Relaxed structures: MgScCrS4

In MgScCrS4, one Sc atom in 4 was replaced by Ti, Zr or Hf. All runs used one cell of 28 atoms, in which the atoms and the lattice relaxed.

MgScCrS4 (Imma), spin-polarized, relaxed in r2SCAN+rVV10:
{"group": "Imma", "cell": {"a": 7.327, "b": 7.374, "c": 10.384}, "sites": [["Cr", "4c", 0.25, 0.25, 0.25], ["Mg", "4e", 0, 0.25, 0.6242], ["S", "8h", 0, 0.0287, 0.2473], ["S", "8i", 0.239, 0.25, 0.016], ["Sc", "4a", 0, 0, 0]]}

MgScCrS4 (Imma), spin-polarized, relaxed in HISS:
{"group": "Imma", "cell": {"a": 7.323, "b": 7.375, "c": 10.413}, "sites": [["Cr", "4c", 0.25, 0.25, 0.25], ["Mg", "4e", 0, 0.25, 0.6239], ["S", "8h", 0, 0.0288, 0.2463], ["S", "8i", 0.2384, 0.25, 0.0167], ["Sc", "4a", 0, 0, 0]]}

MgScCrS4 (Imma), spin-polarized, relaxed in HSE06:
{"group": "Imma", "cell": {"a": 7.343, "b": 7.383, "c": 10.423}, "sites": [["Cr", "4c", 0.25, 0.25, 0.25], ["Mg", "4e", 0, 0.25, 0.6237], ["S", "8h", 0, 0.0291, 0.2466], ["S", "8i", 0.2384, 0.25, 0.0167], ["Sc", "4a", 0, 0, 0]]}

Ti substituting for Sc in MgScCrS4 (Imma), 1 in 4, spin-polarized, relaxed in r2SCAN:
{"group": "P2/m", "cell": {"a": 7.354, "b": 7.336, "c": 10.402, "beta": 90.09}, "sites": [["Cr", "4o", 0.251, 0.2494, 0.7511], ["Mg", "2m", 0.2513, 0, 0.3749], ["Mg", "2n", 0.2504, 0.5, 0.1229], ["S", "2m", 0.0287, 0, 0.7539], ["S", "2m", 0.4735, 0, 0.7596], ["S", "2n", 0.0288, 0.5, 0.7484], ["S", "2n", 0.4724, 0.5, 0.7472], ["S", "4o", 0.2502, 0.2601, 0.5166], ["S", "4o", 0.2574, 0.2344, 0.985], ["Sc", "1a", 0, 0, 0], ["Sc", "1f", 0, 0.5, 0.5], ["Sc", "1h", 0.5, 0.5, 0.5], ["Ti", "1d", 0.5, 0, 0]]}

Ti substituting for Sc in MgScCrS4 (Imma), 1 in 4, spin-polarized, relaxed in PBEsol:
{"group": "P2/m", "cell": {"a": 7.285, "b": 7.286, "c": 10.245, "beta": 90.18}, "sites": [["Cr", "4o", 0.2515, 0.2497, 0.7518], ["Mg", "2m", 0.2504, 0, 0.3742], ["Mg", "2n", 0.2495, 0.5, 0.1238], ["S", "2m", 0.0335, 0, 0.7526], ["S", "2m", 0.4712, 0, 0.7604], ["S", "2n", 0.0338, 0.5, 0.7503], ["S", "2n", 0.4692, 0.5, 0.7489], ["S", "4o", 0.2504, 0.2603, 0.5178], ["S", "4o", 0.2591, 0.2329, 0.9853], ["Sc", "1a", 0, 0, 0], ["Sc", "1f", 0, 0.5, 0.5], ["Sc", "1h", 0.5, 0.5, 0.5], ["Ti", "1d", 0.5, 0, 0]]}

Ti substituting for Sc in MgScCrS4 (Imma), 1 in 4, spin-polarized, relaxed in r2SCAN+rVV10:
{"group": "P2/m", "cell": {"a": 7.333, "b": 7.312, "c": 10.367, "beta": 90.1}, "sites": [["Cr", "4o", 0.251, 0.2494, 0.7511], ["Mg", "2m", 0.2514, 0, 0.3745], ["Mg", "2n", 0.2503, 0.5, 0.1233], ["S", "2m", 0.0287, 0, 0.7536], ["S", "2m", 0.4736, 0, 0.7594], ["S", "2n", 0.0288, 0.5, 0.7486], ["S", "2n", 0.4725, 0.5, 0.7475], ["S", "4o", 0.2502, 0.2597, 0.5165], ["S", "4o", 0.2574, 0.2348, 0.9851], ["Sc", "1a", 0, 0, 0], ["Sc", "1f", 0, 0.5, 0.5], ["Sc", "1h", 0.5, 0.5, 0.5], ["Ti", "1d", 0.5, 0, 0]]}

Ti substituting for Sc in MgScCrS4 (Imma), 1 in 4, spin-polarized, relaxed in HISS:
{"group": "P2/m", "cell": {"a": 7.339, "b": 7.306, "c": 10.397, "beta": 90.11}, "sites": [["Cr", "4o", 0.2512, 0.2493, 0.751], ["Mg", "2m", 0.2513, 0, 0.3747], ["Mg", "2n", 0.2504, 0.5, 0.1234], ["S", "2m", 0.029, 0, 0.7545], ["S", "2m", 0.4733, 0, 0.7589], ["S", "2n", 0.0291, 0.5, 0.7475], ["S", "2n", 0.4719, 0.5, 0.7464], ["S", "4o", 0.2502, 0.2604, 0.5171], ["S", "4o", 0.2564, 0.2351, 0.9843], ["Sc", "1a", 0, 0, 0], ["Sc", "1f", 0, 0.5, 0.5], ["Sc", "1h", 0.5, 0.5, 0.5], ["Ti", "1d", 0.5, 0, 0]]}

Ti substituting for Sc in MgScCrS4 (Imma), 1 in 4, spin-polarized, relaxed in HSE06:
{"group": "P2/m", "cell": {"a": 7.344, "b": 7.325, "c": 10.407, "beta": 90.11}, "sites": [["Cr", "4o", 0.2511, 0.2493, 0.7511], ["Mg", "2m", 0.2515, 0, 0.3748], ["Mg", "2n", 0.2504, 0.5, 0.123], ["S", "2m", 0.0293, 0, 0.7543], ["S", "2m", 0.473, 0, 0.7593], ["S", "2n", 0.0293, 0.5, 0.7478], ["S", "2n", 0.4716, 0.5, 0.7467], ["S", "4o", 0.2502, 0.2604, 0.5171], ["S", "4o", 0.2568, 0.2347, 0.9844], ["Sc", "1a", 0, 0, 0], ["Sc", "1f", 0, 0.5, 0.5], ["Sc", "1h", 0.5, 0.5, 0.5], ["Ti", "1d", 0.5, 0, 0]]}

Zr substituting for Sc in MgScCrS4 (Imma), 1 in 4, spin-polarized, relaxed in r2SCAN:
{"group": "P2/m", "cell": {"a": 7.429, "b": 7.392, "c": 10.389, "beta": 90.09}, "sites": [["Cr", "4o", 0.2499, 0.2509, 0.7492], ["Mg", "2m", 0.2447, 0, 0.3765], ["Mg", "2n", 0.2505, 0.5, 0.1303], ["S", "2m", 0.0301, 0, 0.7537], ["S", "2m", 0.4752, 0, 0.7531], ["S", "2n", 0.0293, 0.5, 0.7474], ["S", "2n", 0.4706, 0.5, 0.747], ["S", "4o", 0.2501, 0.2624, 0.5146], ["S", "4o", 0.2505, 0.239, 0.9872], ["Sc", "1a", 0, 0, 0], ["Sc", "1f", 0, 0.5, 0.5], ["Sc", "1h", 0.5, 0.5, 0.5], ["Zr", "1d", 0.5, 0, 0]]}

Zr substituting for Sc in MgScCrS4 (Imma), 1 in 4, spin-polarized, relaxed in PBEsol:
{"group": "P2/m", "cell": {"a": 7.35, "b": 7.32, "c": 10.249, "beta": 90.25}, "sites": [["Cr", "4o", 0.2513, 0.2497, 0.7502], ["Mg", "2m", 0.2447, 0, 0.3763], ["Mg", "2n", 0.2484, 0.5, 0.1311], ["S", "2m", 0.0347, 0, 0.7523], ["S", "2m", 0.4714, 0, 0.7508], ["S", "2n", 0.036, 0.5, 0.7489], ["S", "2n", 0.4671, 0.5, 0.7486], ["S", "4o", 0.25, 0.2398, 0.986], ["S", "4o", 0.2502, 0.2622, 0.5165], ["Sc", "1a", 0, 0, 0], ["Sc", "1f", 0, 0.5, 0.5], ["Sc", "1h", 0.5, 0.5, 0.5], ["Zr", "1d", 0.5, 0, 0]]}

Zr substituting for Sc in MgScCrS4 (Imma), 1 in 4, spin-polarized, relaxed in r2SCAN+rVV10:
{"group": "P2/m", "cell": {"a": 7.406, "b": 7.365, "c": 10.355, "beta": 90.09}, "sites": [["Cr", "4o", 0.2499, 0.2509, 0.7493], ["Mg", "2m", 0.2448, 0, 0.376], ["Mg", "2n", 0.2504, 0.5, 0.1305], ["S", "2m", 0.0301, 0, 0.7535], ["S", "2m", 0.4751, 0, 0.7526], ["S", "2n", 0.0294, 0.5, 0.7477], ["S", "2n", 0.4705, 0.5, 0.7472], ["S", "4o", 0.2502, 0.2619, 0.5145], ["S", "4o", 0.2503, 0.2398, 0.9872], ["Sc", "1a", 0, 0, 0], ["Sc", "1f", 0, 0.5, 0.5], ["Sc", "1h", 0.5, 0.5, 0.5], ["Zr", "1d", 0.5, 0, 0]]}

Zr substituting for Sc in MgScCrS4 (Imma), 1 in 4, spin-polarized, relaxed in HISS:
{"group": "P2/m", "cell": {"a": 7.404, "b": 7.364, "c": 10.401, "beta": 90.04}, "sites": [["Cr", "4o", 0.2496, 0.2506, 0.7491], ["Mg", "2m", 0.245, 0, 0.3763], ["Mg", "2n", 0.2507, 0.5, 0.1305], ["S", "2m", 0.0291, 0, 0.7548], ["S", "2m", 0.4751, 0, 0.7544], ["S", "2n", 0.0289, 0.5, 0.7465], ["S", "2n", 0.4709, 0.5, 0.7459], ["S", "4o", 0.2501, 0.2623, 0.5153], ["S", "4o", 0.2508, 0.2388, 0.9864], ["Sc", "1a", 0, 0, 0], ["Sc", "1f", 0, 0.5, 0.5], ["Sc", "1h", 0.5, 0.5, 0.5], ["Zr", "1d", 0.5, 0, 0]]}

Zr substituting for Sc in MgScCrS4 (Imma), 1 in 4, spin-polarized, relaxed in HSE06:
{"group": "P2/m", "cell": {"a": 7.413, "b": 7.384, "c": 10.404, "beta": 90.06}, "sites": [["Cr", "4o", 0.2498, 0.2505, 0.7492], ["Mg", "2m", 0.245, 0, 0.3765], ["Mg", "2n", 0.2506, 0.5, 0.1303], ["S", "2m", 0.0296, 0, 0.7545], ["S", "2m", 0.4749, 0, 0.7541], ["S", "2n", 0.0296, 0.5, 0.7468], ["S", "2n", 0.4706, 0.5, 0.7462], ["S", "4o", 0.2501, 0.2623, 0.5154], ["S", "4o", 0.2508, 0.2388, 0.9864], ["Sc", "1a", 0, 0, 0], ["Sc", "1f", 0, 0.5, 0.5], ["Sc", "1h", 0.5, 0.5, 0.5], ["Zr", "1d", 0.5, 0, 0]]}

Hf substituting for Sc in MgScCrS4 (Imma), 1 in 4, spin-polarized, relaxed in r2SCAN:
{"group": "P2/m", "cell": {"a": 7.43, "b": 7.387, "c": 10.377, "beta": 90.13}, "sites": [["Cr", "4o", 0.2503, 0.2507, 0.7494], ["Hf", "1d", 0.5, 0, 0], ["Mg", "2m", 0.2446, 0, 0.376], ["Mg", "2n", 0.2505, 0.5, 0.1308], ["S", "2m", 0.0302, 0, 0.7541], ["S", "2m", 0.4768, 0, 0.7553], ["S", "2n", 0.0296, 0.5, 0.748], ["S", "2n", 0.4708, 0.5, 0.7471], ["S", "4o", 0.2502, 0.2622, 0.5145], ["S", "4o", 0.253, 0.2373, 0.9882], ["Sc", "1a", 0, 0, 0], ["Sc", "1f", 0, 0.5, 0.5], ["Sc", "1h", 0.5, 0.5, 0.5]]}

Hf substituting for Sc in MgScCrS4 (Imma), 1 in 4, spin-polarized, relaxed in PBEsol:
{"group": "P2/m", "cell": {"a": 7.361, "b": 7.322, "c": 10.229, "beta": 90.25}, "sites": [["Cr", "4o", 0.2513, 0.2502, 0.7502], ["Hf", "1d", 0.5, 0, 0], ["Mg", "2m", 0.2443, 0, 0.3756], ["Mg", "2n", 0.2491, 0.5, 0.1319], ["S", "2m", 0.0353, 0, 0.7525], ["S", "2m", 0.4727, 0, 0.7529], ["S", "2n", 0.0354, 0.5, 0.7495], ["S", "2n", 0.4669, 0.5, 0.7487], ["S", "4o", 0.2503, 0.2624, 0.5161], ["S", "4o", 0.2523, 0.2378, 0.9872], ["Sc", "1a", 0, 0, 0], ["Sc", "1f", 0, 0.5, 0.5], ["Sc", "1h", 0.5, 0.5, 0.5]]}

Hf substituting for Sc in MgScCrS4 (Imma), 1 in 4, spin-polarized, relaxed in r2SCAN+rVV10:
{"group": "P2/m", "cell": {"a": 7.409, "b": 7.361, "c": 10.336, "beta": 90.14}, "sites": [["Cr", "4o", 0.2504, 0.2506, 0.7496], ["Hf", "1d", 0.5, 0, 0], ["Mg", "2m", 0.2447, 0, 0.3755], ["Mg", "2n", 0.2504, 0.5, 0.131], ["S", "2m", 0.0305, 0, 0.7536], ["S", "2m", 0.4765, 0, 0.7547], ["S", "2n", 0.0299, 0.5, 0.7484], ["S", "2n", 0.4706, 0.5, 0.7475], ["S", "4o", 0.2502, 0.2618, 0.5144], ["S", "4o", 0.2528, 0.2378, 0.9883], ["Sc", "1a", 0, 0, 0], ["Sc", "1f", 0, 0.5, 0.5], ["Sc", "1h", 0.5, 0.5, 0.5]]}

Hf substituting for Sc in MgScCrS4 (Imma), 1 in 4, spin-polarized, relaxed in HISS:
{"group": "P2/m", "cell": {"a": 7.406, "b": 7.361, "c": 10.389, "beta": 90.11}, "sites": [["Cr", "4o", 0.2501, 0.2506, 0.7494], ["Hf", "1d", 0.5, 0, 0], ["Mg", "2m", 0.2444, 0, 0.3759], ["Mg", "2n", 0.251, 0.5, 0.131], ["S", "2m", 0.03, 0, 0.7549], ["S", "2m", 0.477, 0, 0.756], ["S", "2n", 0.0288, 0.5, 0.7469], ["S", "2n", 0.4705, 0.5, 0.746], ["S", "4o", 0.2502, 0.2622, 0.5151], ["S", "4o", 0.2526, 0.2375, 0.9874], ["Sc", "1a", 0, 0, 0], ["Sc", "1f", 0, 0.5, 0.5], ["Sc", "1h", 0.5, 0.5, 0.5]]}

Hf substituting for Sc in MgScCrS4 (Imma), 1 in 4, spin-polarized, relaxed in HSE06:
{"group": "P2/m", "cell": {"a": 7.415, "b": 7.379, "c": 10.394, "beta": 90.13}, "sites": [["Cr", "4o", 0.2502, 0.2505, 0.7495], ["Hf", "1d", 0.5, 0, 0], ["Mg", "2m", 0.2443, 0, 0.3761], ["Mg", "2n", 0.2509, 0.5, 0.131], ["S", "2m", 0.0305, 0, 0.7547], ["S", "2m", 0.4768, 0, 0.7555], ["S", "2n", 0.0295, 0.5, 0.7472], ["S", "2n", 0.4701, 0.5, 0.7464], ["S", "4o", 0.2502, 0.2622, 0.5153], ["S", "4o", 0.2525, 0.2376, 0.9874], ["Sc", "1a", 0, 0, 0], ["Sc", "1f", 0, 0.5, 0.5], ["Sc", "1h", 0.5, 0.5, 0.5]]}
